Relaxed structures: CuCl

A uniaxial stress strained CuCl along [001]. Positive strain is tensile. The atoms and the rest of the lattice relaxed, so that the only stress is the imposed one.

CuCl (F-43m), -2% uniaxial strain along [001], relaxed in PBEsol (VASP):
{"group": "I-4m2", "cell": {"a": 3.778, "c": 5.189}, "sites": [["Cl", "2a", 0, 0, 0], ["Cu", "2d", 0, 0.5, 0.75]]}

CuCl (F-43m), -1% uniaxial strain along [001], relaxed in PBEsol (VASP):
{"group": "I-4m2", "cell": {"a": 3.761, "c": 5.242}, "sites": [["Cl", "2a", 0, 0, 0], ["Cu", "2d", 0, 0.5, 0.75]]}

CuCl (F-43m), +1% uniaxial strain along [001], relaxed in PBEsol (VASP):
{"group": "I-4m2", "cell": {"a": 3.727, "c": 5.348}, "sites": [["Cl", "2a", 0, 0, 0], ["Cu", "2d", 0, 0.5, 0.75]]}

CuCl (F-43m), +2% uniaxial strain along [001], relaxed in PBEsol (VASP):
{"group": "I-4m2", "cell": {"a": 3.71, "c": 5.401}, "sites": [["Cl", "2a", 0, 0, 0], ["Cu", "2d", 0, 0.5, 0.75]]}

CuCl (F-43m), +2% uniaxial strain along [001], other dimensions held, relaxed in PBEsol (VASP):
{"group": "I-4m2", "cell": {"a": 3.744, "c": 5.401}, "sites": [["Cl", "2a", 0, 0, 0], ["Cu", "2d", 0, 0.5, 0.75]]}
